Relaxed structures: TiRh4Zn2Al

In TiRh4Zn2Al, every Al atom was replaced by Mg, Ga or Ge. Each began in the structure of TiRh4Zn2Al, and the atoms and the lattice relaxed within its symmetry.

TiRh4Zn2Al (P4/mmm), relaxed in r2SCAN+D3(BJ):
{"group": "P4/mmm", "cell": {"a": 4.208, "c": 6.005}, "sites": [["Al", "1d", 0.5, 0.5, 0.5], ["Rh", "4i", 0, 0.5, 0.2543], ["Ti", "1a", 0, 0, 0], ["Zn", "1b", 0, 0, 0.5], ["Zn", "1c", 0.5, 0.5, 0]]}

TiRh4Zn2Mg (P4/mmm), relaxed in r2SCAN+D3(BJ):
{"group": "P4/mmm", "cell": {"a": 4.25, "c": 6.031}, "sites": [["Mg", "1d", 0.5, 0.5, 0.5], ["Rh", "4i", 0, 0.5, 0.2461], ["Ti", "1a", 0, 0, 0], ["Zn", "1b", 0, 0, 0.5], ["Zn", "1c", 0.5, 0.5, 0]]}

TiRh4Zn2Ga (P4/mmm), relaxed in r2SCAN+D3(BJ):
{"group": "P4/mmm", "cell": {"a": 4.212, "c": 6.021}, "sites": [["Ga", "1d", 0.5, 0.5, 0.5], ["Rh", "4i", 0, 0.5, 0.2536], ["Ti", "1a", 0, 0, 0], ["Zn", "1b", 0, 0, 0.5], ["Zn", "1c", 0.5, 0.5, 0]]}

TiRh4Zn2Mg (P4/mmm), held on the lattice of TiRh4Zn2Al, relaxed in r2SCAN:
{"group": "P4/mmm", "cell": {"a": 4.231, "c": 6.034}, "sites": [["Mg", "1d", 0.5, 0.5, 0.5], ["Rh", "4i", 0, 0.5, 0.2461], ["Ti", "1a", 0, 0, 0], ["Zn", "1b", 0, 0, 0.5], ["Zn", "1c", 0.5, 0.5, 0]]}

TiRh4Zn2Mg (P4/mmm), held on the lattice of TiRh4Zn2Al, relaxed in PBEsol:
{"group": "P4/mmm", "cell": {"a": 4.214, "c": 6.012}, "sites": [["Mg", "1d", 0.5, 0.5, 0.5], ["Rh", "4i", 0, 0.5, 0.2459], ["Ti", "1a", 0, 0, 0], ["Zn", "1b", 0, 0, 0.5], ["Zn", "1c", 0.5, 0.5, 0]]}

TiRh4Zn2Mg (P4/mmm), held on the lattice of TiRh4Zn2Al, relaxed in r2SCAN+D3(BJ):
{"group": "P4/mmm", "cell": {"a": 4.208, "c": 6.005}, "sites": [["Mg", "1d", 0.5, 0.5, 0.5], ["Rh", "4i", 0, 0.5, 0.2467], ["Ti", "1a", 0, 0, 0], ["Zn", "1b", 0, 0, 0.5], ["Zn", "1c", 0.5, 0.5, 0]]}
